Computed properties of TiPt4Se5Te5 (P3m1)

The starting structure is that of PtSe2 (P-3m1), with 1/2 of the Se replaced by Te and 1/5 of the Pt replaced by Ti in one ordered arrangement.

Method
VASP relaxed the cell in PBE+D3(BJ), with PBE PAW potentials (Ti_sv, Se, Te, Pt), a 450 eV cutoff, Gaussian smearing of 0.1 eV.

Computing times, on virtual CPUs of a shared server
Method | k-points | One run
PBE+D3(BJ) (VASP) | 9×9×1 | 4.7 min on 6 CPUs
One run is the wall time to compute the 15-atom cell from scratch, at fixed geometry with those k-points, plus any analysis of its bands, orbitals and charges, which differs between methods.

The density of states is a broadened average over interpolated bands, and can be 20% or more from the value at the Fermi level itself. The spins were started parallel, and another order may lie lower. The k-mesh alone can make changes of about 3% in the density of states, so its trend here is hardly resolved.

Structure
The crystal is trigonal (P3m1). Its primitive cell in POSCAR format:
TiPt4Se5Te5
1.0
0 3.3593 1.9395
0 -3.3593 1.9395
25.856 0 0
Ti Se Te Pt
1 5 5 4
Direct
0 0 0.808
0.6667 0.3333 0.1485
0.6667 0.3333 0.5368
0.3333 0.6667 0.4536
0.6667 0.3333 0.9569
0.3333 0.6667 0.8583
0.3333 0.6667 0.0596
0.6667 0.3333 0.3501
0.3333 0.6667 0.2524
0.6667 0.3333 0.7418
0.3333 0.6667 0.6401
0 0 0.006
0 0 0.1979
0 0 0.4041
0 0 0.586

Properties
Method | Formation energy (eV/atom) | Spin moment per atom (μB) | Volume per atom (Å³) | Density of states within 0.4 eV of E_F (states/eV per atom)
PBE+D3(BJ) | −0.454 | 0.02 | 22.46 | 0.38

It has no band gap in PBE+D3(BJ).